Computed properties of In6Te3Se2S (P1)

In6Te3Se2S was built from In2TeSe (Cm; itself made from InSe by substitution) by replacing 33.3% of the Se by S in an ordered pattern.

r2SCAN+D3(BJ): meta-GGA DFT (our DFT code), gave the structure
HSE06+D3(BJ): hybrid DFT (our DFT code), relaxed for itself
rVV10: plane-wave DFT (our DFT code), relaxed for itself

Computing times, on virtual CPUs of a shared AMD EPYC server
Method | k-points | One run
r2SCAN+D3(BJ) (our DFT code) | 4×4×3 | 2.7 min on 1 CPU
r2SCAN+D3(BJ) (VASP) | 4×4×3 | not given
rVV10 (our DFT code) | 4×4×3 | 2 min on 1 CPU
r2SCAN (VASP) | 4×4×3 | not given
DD-r2SCANH (our DFT code) | 2×2×2 | 49 s on 2 CPUs
HSE06+D3(BJ) (our DFT code) | 3×3×2 | 1.7 min on 2 CPUs
One run is the wall time to compute the 12-atom cell from scratch, at fixed geometry with those k-points, plus any analysis of its bands, orbitals and charges, which differs between methods. One run of DD-r2SCANH (our DFT code) leaves out the run for its permittivity. Semilocal runs correct the energies, forces and stresses of HSE06+D3(BJ) (our DFT code) for a coarse k-mesh, and a single run's time leaves them out.

Spin-orbit coupling is left out of the properties listed below, though the crystal holds Te. The formation energy's elemental references include the S8 molecule. HSE06+D3(BJ) (our DFT code): In tests on layered crystals, this functional made a layer's own lattice about 1% too small, and put the layers about 3% too close. The HSE06+D3(BJ) k-mesh is coarse, which can put its gap about 0.05 eV off.

The crystal is triclinic (P1). Its primitive cell in POSCAR format:
In6Te3Se2S
1.0
-4.2234 -5.0584 -0.051
2.1094 -3.0683 -5.5885
6.3349 -1.9874 5.5408
S Se In Te
1 2 6 3
Direct
0.8005 0.8974 0.5681
0.1156 0.5499 0.2295
0.4524 0.2145 0.8937
0.5164 0.4187 0.2045
0.8539 0.0892 0.8659
0.1785 0.759 0.5395
0.1301 0.8955 0.1207
0.462 0.5647 0.7899
0.7999 0.2253 0.4558
0.8935 0.4664 0.7748
0.2328 0.1266 0.4435
0.5644 0.7929 0.114

Band gap (eV): r2SCAN+D3(BJ) gives 0.96, HSE06+D3(BJ) gives 1.34, rVV10 gives 0.46
Formation energy (eV/atom): r2SCAN+D3(BJ) gives −0.531, HSE06+D3(BJ) gives −0.485, rVV10 gives −0.378
Volume per atom (Å³): r2SCAN+D3(BJ) gives 29.68, HSE06+D3(BJ) gives 27.20, rVV10 gives 30.65
Bulk modulus (GPa): HSE06+D3(BJ) gives 36, rVV10 gives 25

In r2SCAN+D3(BJ) the gap is indirect; the valence edge is mainly Te p, In p and Se p.

At 0 K, r2SCAN+D3(BJ) finds no imaginary vibration at the zone centre.